Crystal record: TaSn2S4Se2 (C2/m)

The starting structure is that of SnS2 (P-3m1), with 1/3 of the Sn replaced by Ta and 1/3 of the S replaced by Se in one ordered arrangement.

We optimised the atoms and lattice with plane-wave r2SCAN+D3(BJ) in our DFT code, keeping the symmetry. For comparison we relaxed it with rVV10 (our DFT code).

Computing times, on virtual CPUs of a shared Intel Xeon server
Method | k-points | One run
r2SCAN+D3(BJ) (our DFT code) | 9×9×4 | 2.4 min on 2 CPUs
r2SCAN+D3(BJ) (VASP) | 9×9×4 | not given
rVV10 (our DFT code) | 9×9×4 | 1.9 min on 2 CPUs
r2SCAN+D3(BJ)-ATM (our DFT code) | 9×9×4 | 4.3 min on 2 CPUs
OFR2 (VASP) | 9×9×4 | not given
mBEEF (VASP) | 9×9×4 | not given
HSE06+D3(BJ) (our DFT code) | 9×9×4 | 3.1 min on 8 CPUs
One run is the wall time to compute the 9-atom cell from scratch, at fixed geometry with those k-points, plus any analysis of its bands, orbitals and charges, which differs between methods.

The formation energy's elemental references include the S8 molecule. The density of states is a broadened average over interpolated bands, and can be 20% or more from the value at the Fermi level itself. The k-mesh alone can make changes of about 3% in the density of states, so its trend here is hardly resolved.

data_TaSn2S4Se2
_symmetry_space_group_name_H-M 'C2/m'
_symmetry_Int_Tables_number 12
_cell_length_a 13.688
_cell_length_b 3.592
_cell_length_c 8.845
_cell_angle_alpha 90
_cell_angle_beta 103.46
_cell_angle_gamma 90
loop_
_atom_site_label
_atom_site_fract_x
_atom_site_fract_y
_atom_site_fract_z
S1 0.3034 0 0.3606
S2 0.6293 0 0.0287
Se1 0.018 0 0.297
Sn1 0.3309 0 0.6646
Ta1 0 0 0

Property | Method and value
Formation energy (eV/atom) | r2SCAN+D3(BJ) gives −0.698, rVV10 gives −0.590
Volume per atom (Å³) | r2SCAN+D3(BJ) gives 23.50, rVV10 gives 24.18
Bulk modulus (GPa) | rVV10 gives 36
Density of states at E_F (states/eV per atom) | r2SCAN+D3(BJ) gives 0.20, rVV10 gives 0.28
Shear modulus (GPa) | rVV10 gives 20
Highest phonon at Γ (cm⁻¹) | rVV10 gives 311

It has no band gap in r2SCAN+D3(BJ). It has none in HSE06+D3(BJ) either.

At 0 K, rVV10 finds it unstable, with imaginary vibration at the zone centre (down to 39i cm⁻¹).